Relaxed structures: ZnGeN2

In ZnGeN2, one Zn atom in 7 was replaced by Ga, Ag or Au. All runs used one cell of 28 atoms, in which the atoms and the lattice relaxed.

Ga substituting for Zn in ZnGeN2 (R3m), 1 in 7, relaxed in PBEsol (VASP):
{"group": "R3", "cell": {"a": 8.49, "c": 15.652}, "sites": [["Ga", "3a", 0, 0, 0.9948], ["Ge", "3a", 0, 0, 0.5064], ["Ge", "9b", 0.0486, 0.8086, 0.1722], ["Ge", "9b", 0.143, 0.4294, 0.5051], ["N", "3a", 0, 0, 0.1242], ["N", "3a", 0, 0, 0.6207], ["N", "9b", 0.0468, 0.8092, 0.7951], ["N", "9b", 0.0481, 0.8104, 0.2863], ["N", "9b", 0.141, 0.4289, 0.1292], ["N", "9b", 0.1481, 0.4354, 0.6214], ["Zn", "9b", 0.0465, 0.8092, 0.6625], ["Zn", "9b", 0.1438, 0.4298, 0.9961]]}

Ag substituting for Zn in ZnGeN2 (R3m), 1 in 7, spin-polarized, relaxed in PBEsol (VASP):
{"group": "R3", "cell": {"a": 8.432, "c": 15.976}, "sites": [["Ag", "3a", 0, 0, 0.9997], ["Ge", "3a", 0, 0, 0.5061], ["Ge", "9b", 0.0475, 0.8089, 0.1751], ["Ge", "9b", 0.1416, 0.427, 0.5042], ["N", "3a", 0, 0, 0.139], ["N", "3a", 0, 0, 0.6187], ["N", "9b", 0.0472, 0.8064, 0.2873], ["N", "9b", 0.0484, 0.8099, 0.7945], ["N", "9b", 0.1284, 0.412, 0.615], ["N", "9b", 0.1461, 0.4286, 0.1267], ["Zn", "9b", 0.048, 0.8104, 0.6631], ["Zn", "9b", 0.1453, 0.4312, 0.9962]]}

Au substituting for Zn in ZnGeN2 (R3m), 1 in 7, spin-polarized, relaxed in PBEsol (VASP):
{"group": "R3", "cell": {"a": 8.46, "c": 15.926}, "sites": [["Au", "3a", 0, 0, 0.0093], ["Ge", "3a", 0, 0, 0.4934], ["Ge", "9b", 0.0481, 0.2397, 0.1622], ["Ge", "9b", 0.1428, 0.7141, 0.4923], ["N", "3a", 0, 0, 0.3806], ["N", "3a", 0, 0, 0.8627], ["N", "9b", 0.0506, 0.2377, 0.5395], ["N", "9b", 0.0509, 0.2598, 0.0504], ["N", "9b", 0.139, 0.7123, 0.3797], ["N", "9b", 0.1434, 0.7149, 0.8714], ["Zn", "9b", 0.0455, 0.2322, 0.6698], ["Zn", "9b", 0.1426, 0.7116, 0.0028]]}
